Relaxed structures: Co4Cu

One point defect at a time was put into Co4Cu: Co vacancy (next to 12 Co); Cu vacancy. The perfect cell has 25 atoms. Its lattice was held, and the atoms relaxed.

Co4Cu (I4/mmm), spin-polarized, relaxed in r2SCAN:
{"group": "I4/mmm", "cell": {"a": 2.494, "c": 17.674}, "sites": [["Co", "4e", 0, 0, 0.1037], ["Co", "4e", 0, 0, 0.2993], ["Cu", "2b", 0, 0, 0.5]]}

Co4Cu (I4/mmm), spin-polarized, relaxed in PBEsol:
{"group": "I4/mmm", "cell": {"a": 2.464, "c": 17.446}, "sites": [["Co", "4e", 0, 0, 0.104], ["Co", "4e", 0, 0, 0.3], ["Cu", "2b", 0, 0, 0.5]]}

A neutral Co vacancy (next to 12 Co) in Co4Cu (I4/mmm), 25-atom cell, spin-polarized, relaxed in r2SCAN:
{"group": "I4", "cell": {"a": 5.576, "c": 17.674}, "sites": [["Co", "2a", 0, 0, 0.5008], ["Co", "2a", 0, 0, 0.6963], ["Co", "2a", 0, 0, 0.9046], ["Co", "8c", 0.0949, 0.706, 0.1938], ["Co", "8c", 0.0984, 0.7033, 0.0026], ["Co", "8c", 0.0999, 0.6981, 0.4047], ["Co", "8c", 0.102, 0.7001, 0.599], ["Cu", "2a", 0, 0, 0.301], ["Cu", "8c", 0.101, 0.6994, 0.7992]]}

A neutral Co vacancy (next to 12 Co) in Co4Cu (I4/mmm), 25-atom cell, spin-polarized, relaxed in PBEsol:
{"group": "I4", "cell": {"a": 5.509, "c": 17.446}, "sites": [["Co", "2a", 0, 0, 0.4999], ["Co", "2a", 0, 0, 0.696], ["Co", "2a", 0, 0, 0.9055], ["Co", "8c", 0.096, 0.7081, 0.1933], ["Co", "8c", 0.0988, 0.7025, 0.0023], ["Co", "8c", 0.0991, 0.7017, 0.5997], ["Co", "8c", 0.0995, 0.6981, 0.405], ["Cu", "2a", 0, 0, 0.3004], ["Cu", "8c", 0.099, 0.6995, 0.7993]]}

A neutral Cu vacancy in Co4Cu (I4/mmm), 25-atom cell, spin-polarized, relaxed in r2SCAN:
{"group": "I4/m", "cell": {"a": 5.576, "c": 17.674}, "sites": [["Co", "4e", 0, 0, 0.1024], ["Co", "4e", 0, 0, 0.299], ["Co", "16i", 0.0988, 0.705, 0.398], ["Co", "16i", 0.0997, 0.6995, 0.2], ["Cu", "8h", 0.1011, 0.6975, 0]]}

A neutral Cu vacancy in Co4Cu (I4/mmm), 25-atom cell, spin-polarized, relaxed in PBEsol:
{"group": "I4/m", "cell": {"a": 5.509, "c": 17.446}, "sites": [["Co", "4e", 0, 0, 0.1024], ["Co", "4e", 0, 0, 0.3001], ["Co", "16i", 0.0983, 0.6996, 0.1996], ["Co", "16i", 0.0994, 0.7033, 0.3972], ["Cu", "8h", 0.1059, 0.6962, 0]]}
